Relaxed structures: RuCoNiAl3

Biaxial strain was applied to RuCoNiAl3 in the (001) plane. Positive strain is tensile. The atoms and the rest of the lattice relaxed, so that the only stress is the imposed one.

RuCoNiAl3 (P4mm), relaxed in r2SCAN (our DFT code):
{"group": "P4mm", "cell": {"a": 2.928, "c": 8.509}, "sites": [["Al", "1b", 0.5, 0.5, 0.1698], ["Al", "1b", 0.5, 0.5, 0.5021], ["Al", "1b", 0.5, 0.5, 0.8285], ["Co", "1a", 0, 0, 0.6591], ["Ni", "1a", 0, 0, 0.3395], ["Ru", "1a", 0, 0, 0.001]]}

RuCoNiAl3 (P4mm), relaxed in MS-B86bl (VASP):
{"group": "P4mm", "cell": {"a": 2.938, "c": 8.533}, "sites": [["Al", "1b", 0.5, 0.5, 0.1697], ["Al", "1b", 0.5, 0.5, 0.5015], ["Al", "1b", 0.5, 0.5, 0.8287], ["Co", "1a", 0, 0, 0.6589], ["Ni", "1a", 0, 0, 0.3401], ["Ru", "1a", 0, 0, 0.0009]]}

RuCoNiAl3 (P4mm), relaxed in r2SCAN+rVV10 (VASP):
{"group": "P4mm", "cell": {"a": 2.923, "c": 8.499}, "sites": [["Al", "1b", 0.5, 0.5, 0.1706], ["Al", "1b", 0.5, 0.5, 0.5021], ["Al", "1b", 0.5, 0.5, 0.8277], ["Co", "1a", 0, 0, 0.659], ["Ni", "1a", 0, 0, 0.3397], ["Ru", "1a", 0, 0, 0.001]]}

RuCoNiAl3 (P4mm), relaxed in HSE12 (our DFT code):
{"group": "P4mm", "cell": {"a": 2.921, "c": 8.457}, "sites": [["Al", "1b", 0.5, 0.5, 0.1659], ["Al", "1b", 0.5, 0.5, 0.5023], ["Al", "1b", 0.5, 0.5, 0.8323], ["Co", "1a", 0, 0, 0.6586], ["Ni", "1a", 0, 0, 0.3397], ["Ru", "1a", 0, 0, 0.0011]]}

RuCoNiAl3 (P4mm), -2% biaxial strain in the (001) plane, relaxed in r2SCAN (our DFT code):
{"group": "P4mm", "cell": {"a": 2.87, "c": 8.643}, "sites": [["Al", "1b", 0.5, 0.5, 0.1715], ["Al", "1b", 0.5, 0.5, 0.5024], ["Al", "1b", 0.5, 0.5, 0.8266], ["Co", "1a", 0, 0, 0.6594], ["Ni", "1a", 0, 0, 0.3395], ["Ru", "1a", 0, 0, 0.0007]]}

RuCoNiAl3 (P4mm), -2% biaxial strain in the (001) plane, relaxed in PBEsol (our DFT code):
{"group": "P4mm", "cell": {"a": 2.866, "c": 8.643}, "sites": [["Al", "1b", 0.5, 0.5, 0.1718], ["Al", "1b", 0.5, 0.5, 0.5028], ["Al", "1b", 0.5, 0.5, 0.8259], ["Co", "1a", 0, 0, 0.6595], ["Ni", "1a", 0, 0, 0.3394], ["Ru", "1a", 0, 0, 0.0006]]}

RuCoNiAl3 (P4mm), -2% biaxial strain in the (001) plane, relaxed in LDA (VASP):
{"group": "P4mm", "cell": {"a": 2.846, "c": 8.582}, "sites": [["Al", "1b", 0.5, 0.5, 0.1731], ["Al", "1b", 0.5, 0.5, 0.5028], ["Al", "1b", 0.5, 0.5, 0.8246], ["Co", "1a", 0, 0, 0.659], ["Ni", "1a", 0, 0, 0.3399], ["Ru", "1a", 0, 0, 0.0006]]}

RuCoNiAl3 (P4mm), -2% biaxial strain in the (001) plane, relaxed in MS-B86bl (VASP):
{"group": "P4mm", "cell": {"a": 2.879, "c": 8.665}, "sites": [["Al", "1b", 0.5, 0.5, 0.1714], ["Al", "1b", 0.5, 0.5, 0.5019], ["Al", "1b", 0.5, 0.5, 0.827], ["Co", "1a", 0, 0, 0.6593], ["Ni", "1a", 0, 0, 0.3397], ["Ru", "1a", 0, 0, 0.0007]]}

RuCoNiAl3 (P4mm), -2% biaxial strain in the (001) plane, relaxed in r2SCAN+rVV10 (VASP):
{"group": "P4mm", "cell": {"a": 2.864, "c": 8.633}, "sites": [["Al", "1b", 0.5, 0.5, 0.1723], ["Al", "1b", 0.5, 0.5, 0.5023], ["Al", "1b", 0.5, 0.5, 0.8258], ["Co", "1a", 0, 0, 0.6593], ["Ni", "1a", 0, 0, 0.3397], ["Ru", "1a", 0, 0, 0.0007]]}

RuCoNiAl3 (P4mm), -2% biaxial strain in the (001) plane, relaxed in HSE12 (our DFT code):
{"group": "P4mm", "cell": {"a": 2.863, "c": 8.562}, "sites": [["Al", "1b", 0.5, 0.5, 0.1666], ["Al", "1b", 0.5, 0.5, 0.5028], ["Al", "1b", 0.5, 0.5, 0.8311], ["Co", "1a", 0, 0, 0.659], ["Ni", "1a", 0, 0, 0.3396], ["Ru", "1a", 0, 0, 0.0008]]}

RuCoNiAl3 (P4mm), -2% biaxial strain in the (001) plane, relaxed in HSE06 (our DFT code):
{"group": "P4mm", "cell": {"a": 2.869, "c": 8.582}, "sites": [["Al", "1b", 0.5, 0.5, 0.1673], ["Al", "1b", 0.5, 0.5, 0.5029], ["Al", "1b", 0.5, 0.5, 0.8303], ["Co", "1a", 0, 0, 0.6591], ["Ni", "1a", 0, 0, 0.3396], ["Ru", "1a", 0, 0, 0.0008]]}

RuCoNiAl3 (P4mm), -1% biaxial strain in the (001) plane, relaxed in r2SCAN (our DFT code):
{"group": "P4mm", "cell": {"a": 2.899, "c": 8.573}, "sites": [["Al", "1b", 0.5, 0.5, 0.1707], ["Al", "1b", 0.5, 0.5, 0.5022], ["Al", "1b", 0.5, 0.5, 0.8275], ["Co", "1a", 0, 0, 0.6592], ["Ni", "1a", 0, 0, 0.3395], ["Ru", "1a", 0, 0, 0.0009]]}

RuCoNiAl3 (P4mm), -1% biaxial strain in the (001) plane, relaxed in PBEsol (our DFT code):
{"group": "P4mm", "cell": {"a": 2.896, "c": 8.567}, "sites": [["Al", "1b", 0.5, 0.5, 0.1711], ["Al", "1b", 0.5, 0.5, 0.5027], ["Al", "1b", 0.5, 0.5, 0.8267], ["Co", "1a", 0, 0, 0.6593], ["Ni", "1a", 0, 0, 0.3395], ["Ru", "1a", 0, 0, 0.0008]]}

RuCoNiAl3 (P4mm), -1% biaxial strain in the (001) plane, relaxed in LDA (VASP):
{"group": "P4mm", "cell": {"a": 2.875, "c": 8.507}, "sites": [["Al", "1b", 0.5, 0.5, 0.1723], ["Al", "1b", 0.5, 0.5, 0.5027], ["Al", "1b", 0.5, 0.5, 0.8255], ["Co", "1a", 0, 0, 0.6589], ["Ni", "1a", 0, 0, 0.3399], ["Ru", "1a", 0, 0, 0.0008]]}

RuCoNiAl3 (P4mm), -1% biaxial strain in the (001) plane, relaxed in MS-B86bl (VASP):
{"group": "P4mm", "cell": {"a": 2.909, "c": 8.596}, "sites": [["Al", "1b", 0.5, 0.5, 0.1706], ["Al", "1b", 0.5, 0.5, 0.5017], ["Al", "1b", 0.5, 0.5, 0.8279], ["Co", "1a", 0, 0, 0.659], ["Ni", "1a", 0, 0, 0.34], ["Ru", "1a", 0, 0, 0.0009]]}

RuCoNiAl3 (P4mm), -1% biaxial strain in the (001) plane, relaxed in r2SCAN+rVV10 (VASP):
{"group": "P4mm", "cell": {"a": 2.894, "c": 8.563}, "sites": [["Al", "1b", 0.5, 0.5, 0.1715], ["Al", "1b", 0.5, 0.5, 0.5022], ["Al", "1b", 0.5, 0.5, 0.8268], ["Co", "1a", 0, 0, 0.6591], ["Ni", "1a", 0, 0, 0.3396], ["Ru", "1a", 0, 0, 0.0008]]}

RuCoNiAl3 (P4mm), -1% biaxial strain in the (001) plane, relaxed in HSE12 (our DFT code):
{"group": "P4mm", "cell": {"a": 2.892, "c": 8.508}, "sites": [["Al", "1b", 0.5, 0.5, 0.1661], ["Al", "1b", 0.5, 0.5, 0.5026], ["Al", "1b", 0.5, 0.5, 0.8318], ["Co", "1a", 0, 0, 0.6588], ["Ni", "1a", 0, 0, 0.3397], ["Ru", "1a", 0, 0, 0.001]]}

RuCoNiAl3 (P4mm), -1% biaxial strain in the (001) plane, relaxed in HSE06 (our DFT code):
{"group": "P4mm", "cell": {"a": 2.898, "c": 8.524}, "sites": [["Al", "1b", 0.5, 0.5, 0.1667], ["Al", "1b", 0.5, 0.5, 0.5028], ["Al", "1b", 0.5, 0.5, 0.8311], ["Co", "1a", 0, 0, 0.659], ["Ni", "1a", 0, 0, 0.3396], ["Ru", "1a", 0, 0, 0.0009]]}

RuCoNiAl3 (P4mm), +1% biaxial strain in the (001) plane, relaxed in r2SCAN (our DFT code):
{"group": "P4mm", "cell": {"a": 2.958, "c": 8.45}, "sites": [["Al", "1b", 0.5, 0.5, 0.169], ["Al", "1b", 0.5, 0.5, 0.502], ["Al", "1b", 0.5, 0.5, 0.8294], ["Co", "1a", 0, 0, 0.6589], ["Ni", "1a", 0, 0, 0.3396], ["Ru", "1a", 0, 0, 0.0011]]}

RuCoNiAl3 (P4mm), +1% biaxial strain in the (001) plane, relaxed in PBEsol (our DFT code):
{"group": "P4mm", "cell": {"a": 2.954, "c": 8.436}, "sites": [["Al", "1b", 0.5, 0.5, 0.1695], ["Al", "1b", 0.5, 0.5, 0.5025], ["Al", "1b", 0.5, 0.5, 0.8284], ["Co", "1a", 0, 0, 0.6589], ["Ni", "1a", 0, 0, 0.3396], ["Ru", "1a", 0, 0, 0.001]]}

RuCoNiAl3 (P4mm), +1% biaxial strain in the (001) plane, relaxed in LDA (VASP):
{"group": "P4mm", "cell": {"a": 2.933, "c": 8.376}, "sites": [["Al", "1b", 0.5, 0.5, 0.1706], ["Al", "1b", 0.5, 0.5, 0.5026], ["Al", "1b", 0.5, 0.5, 0.8273], ["Co", "1a", 0, 0, 0.6585], ["Ni", "1a", 0, 0, 0.34], ["Ru", "1a", 0, 0, 0.001]]}

RuCoNiAl3 (P4mm), +1% biaxial strain in the (001) plane, relaxed in MS-B86bl (VASP):
{"group": "P4mm", "cell": {"a": 2.968, "c": 8.475}, "sites": [["Al", "1b", 0.5, 0.5, 0.169], ["Al", "1b", 0.5, 0.5, 0.5015], ["Al", "1b", 0.5, 0.5, 0.8297], ["Co", "1a", 0, 0, 0.6589], ["Ni", "1a", 0, 0, 0.3398], ["Ru", "1a", 0, 0, 0.0011]]}

RuCoNiAl3 (P4mm), +1% biaxial strain in the (001) plane, relaxed in r2SCAN+rVV10 (VASP):
{"group": "P4mm", "cell": {"a": 2.952, "c": 8.441}, "sites": [["Al", "1b", 0.5, 0.5, 0.1697], ["Al", "1b", 0.5, 0.5, 0.502], ["Al", "1b", 0.5, 0.5, 0.8287], ["Co", "1a", 0, 0, 0.6588], ["Ni", "1a", 0, 0, 0.3397], ["Ru", "1a", 0, 0, 0.0011]]}

RuCoNiAl3 (P4mm), +1% biaxial strain in the (001) plane, relaxed in HSE12 (our DFT code):
{"group": "P4mm", "cell": {"a": 2.95, "c": 8.409}, "sites": [["Al", "1b", 0.5, 0.5, 0.1657], ["Al", "1b", 0.5, 0.5, 0.5018], ["Al", "1b", 0.5, 0.5, 0.833], ["Co", "1a", 0, 0, 0.6585], ["Ni", "1a", 0, 0, 0.3398], ["Ru", "1a", 0, 0, 0.0012]]}

RuCoNiAl3 (P4mm), +1% biaxial strain in the (001) plane, relaxed in HSE06 (our DFT code):
{"group": "P4mm", "cell": {"a": 2.957, "c": 8.419}, "sites": [["Al", "1b", 0.5, 0.5, 0.166], ["Al", "1b", 0.5, 0.5, 0.5022], ["Al", "1b", 0.5, 0.5, 0.8323], ["Co", "1a", 0, 0, 0.6586], ["Ni", "1a", 0, 0, 0.3398], ["Ru", "1a", 0, 0, 0.0012]]}

RuCoNiAl3 (P4mm), +2% biaxial strain in the (001) plane, relaxed in r2SCAN (our DFT code):
{"group": "P4mm", "cell": {"a": 2.987, "c": 8.396}, "sites": [["Al", "1b", 0.5, 0.5, 0.1682], ["Al", "1b", 0.5, 0.5, 0.5019], ["Al", "1b", 0.5, 0.5, 0.8302], ["Co", "1a", 0, 0, 0.6588], ["Ni", "1a", 0, 0, 0.3396], ["Ru", "1a", 0, 0, 0.0012]]}

RuCoNiAl3 (P4mm), +2% biaxial strain in the (001) plane, relaxed in PBEsol (our DFT code):
{"group": "P4mm", "cell": {"a": 2.983, "c": 8.38}, "sites": [["Al", "1b", 0.5, 0.5, 0.1687], ["Al", "1b", 0.5, 0.5, 0.5025], ["Al", "1b", 0.5, 0.5, 0.8292], ["Co", "1a", 0, 0, 0.6588], ["Ni", "1a", 0, 0, 0.3396], ["Ru", "1a", 0, 0, 0.0011]]}

RuCoNiAl3 (P4mm), +2% biaxial strain in the (001) plane, relaxed in LDA (VASP):
{"group": "P4mm", "cell": {"a": 2.962, "c": 8.319}, "sites": [["Al", "1b", 0.5, 0.5, 0.1697], ["Al", "1b", 0.5, 0.5, 0.5026], ["Al", "1b", 0.5, 0.5, 0.8281], ["Co", "1a", 0, 0, 0.6584], ["Ni", "1a", 0, 0, 0.34], ["Ru", "1a", 0, 0, 0.0011]]}

RuCoNiAl3 (P4mm), +2% biaxial strain in the (001) plane, relaxed in MS-B86bl (VASP):
{"group": "P4mm", "cell": {"a": 2.997, "c": 8.423}, "sites": [["Al", "1b", 0.5, 0.5, 0.1682], ["Al", "1b", 0.5, 0.5, 0.5014], ["Al", "1b", 0.5, 0.5, 0.8306], ["Co", "1a", 0, 0, 0.6589], ["Ni", "1a", 0, 0, 0.3398], ["Ru", "1a", 0, 0, 0.0012]]}

RuCoNiAl3 (P4mm), +2% biaxial strain in the (001) plane, relaxed in r2SCAN+rVV10 (VASP):
{"group": "P4mm", "cell": {"a": 2.981, "c": 8.387}, "sites": [["Al", "1b", 0.5, 0.5, 0.1689], ["Al", "1b", 0.5, 0.5, 0.502], ["Al", "1b", 0.5, 0.5, 0.8296], ["Co", "1a", 0, 0, 0.6587], ["Ni", "1a", 0, 0, 0.3397], ["Ru", "1a", 0, 0, 0.0012]]}

RuCoNiAl3 (P4mm), +2% biaxial strain in the (001) plane, relaxed in HSE12 (our DFT code):
{"group": "P4mm", "cell": {"a": 2.979, "c": 8.364}, "sites": [["Al", "1b", 0.5, 0.5, 0.1656], ["Al", "1b", 0.5, 0.5, 0.5014], ["Al", "1b", 0.5, 0.5, 0.8335], ["Co", "1a", 0, 0, 0.6583], ["Ni", "1a", 0, 0, 0.3399], ["Ru", "1a", 0, 0, 0.0013]]}

RuCoNiAl3 (P4mm), +2% biaxial strain in the (001) plane, relaxed in HSE06 (our DFT code):
{"group": "P4mm", "cell": {"a": 2.986, "c": 8.373}, "sites": [["Al", "1b", 0.5, 0.5, 0.1658], ["Al", "1b", 0.5, 0.5, 0.5019], ["Al", "1b", 0.5, 0.5, 0.8327], ["Co", "1a", 0, 0, 0.6584], ["Ni", "1a", 0, 0, 0.3398], ["Ru", "1a", 0, 0, 0.0013]]}

RuCoNiAl3 (P4mm), +2% biaxial strain in the (001) plane, other dimensions held, relaxed in r2SCAN (our DFT code):
{"group": "P4mm", "cell": {"a": 2.987, "c": 8.509}, "sites": [["Al", "1b", 0.5, 0.5, 0.1679], ["Al", "1b", 0.5, 0.5, 0.5022], ["Al", "1b", 0.5, 0.5, 0.8303], ["Co", "1a", 0, 0, 0.6589], ["Ni", "1a", 0, 0, 0.3396], ["Ru", "1a", 0, 0, 0.0011]]}

RuCoNiAl3 (P4mm), +2% biaxial strain in the (001) plane, other dimensions held, relaxed in PBEsol (our DFT code):
{"group": "P4mm", "cell": {"a": 2.983, "c": 8.498}, "sites": [["Al", "1b", 0.5, 0.5, 0.1684], ["Al", "1b", 0.5, 0.5, 0.5028], ["Al", "1b", 0.5, 0.5, 0.8293], ["Co", "1a", 0, 0, 0.6589], ["Ni", "1a", 0, 0, 0.3396], ["Ru", "1a", 0, 0, 0.0011]]}

RuCoNiAl3 (P4mm), +2% biaxial strain in the (001) plane, other dimensions held, relaxed in LDA (VASP):
{"group": "P4mm", "cell": {"a": 2.962, "c": 8.439}, "sites": [["Al", "1b", 0.5, 0.5, 0.1695], ["Al", "1b", 0.5, 0.5, 0.5029], ["Al", "1b", 0.5, 0.5, 0.8281], ["Co", "1a", 0, 0, 0.6585], ["Ni", "1a", 0, 0, 0.3399], ["Ru", "1a", 0, 0, 0.0011]]}

RuCoNiAl3 (P4mm), +2% biaxial strain in the (001) plane, other dimensions held, relaxed in MS-B86bl (VASP):
{"group": "P4mm", "cell": {"a": 2.997, "c": 8.532}, "sites": [["Al", "1b", 0.5, 0.5, 0.1679], ["Al", "1b", 0.5, 0.5, 0.5016], ["Al", "1b", 0.5, 0.5, 0.8307], ["Co", "1a", 0, 0, 0.6589], ["Ni", "1a", 0, 0, 0.3397], ["Ru", "1a", 0, 0, 0.0012]]}

RuCoNiAl3 (P4mm), +2% biaxial strain in the (001) plane, other dimensions held, relaxed in r2SCAN+rVV10 (VASP):
{"group": "P4mm", "cell": {"a": 2.981, "c": 8.5}, "sites": [["Al", "1b", 0.5, 0.5, 0.1686], ["Al", "1b", 0.5, 0.5, 0.5022], ["Al", "1b", 0.5, 0.5, 0.8296], ["Co", "1a", 0, 0, 0.6588], ["Ni", "1a", 0, 0, 0.3396], ["Ru", "1a", 0, 0, 0.0011]]}

RuCoNiAl3 (P4mm), +2% biaxial strain in the (001) plane, other dimensions held, relaxed in HSE12 (our DFT code):
{"group": "P4mm", "cell": {"a": 2.979, "c": 8.457}, "sites": [["Al", "1b", 0.5, 0.5, 0.1649], ["Al", "1b", 0.5, 0.5, 0.5019], ["Al", "1b", 0.5, 0.5, 0.8338], ["Co", "1a", 0, 0, 0.6584], ["Ni", "1a", 0, 0, 0.3398], ["Ru", "1a", 0, 0, 0.0013]]}

RuCoNiAl3 (P4mm), +2% biaxial strain in the (001) plane, other dimensions held, relaxed in HSE06 (our DFT code):
{"group": "P4mm", "cell": {"a": 2.986, "c": 8.468}, "sites": [["Al", "1b", 0.5, 0.5, 0.1652], ["Al", "1b", 0.5, 0.5, 0.5022], ["Al", "1b", 0.5, 0.5, 0.8331], ["Co", "1a", 0, 0, 0.6585], ["Ni", "1a", 0, 0, 0.3398], ["Ru", "1a", 0, 0, 0.0012]]}
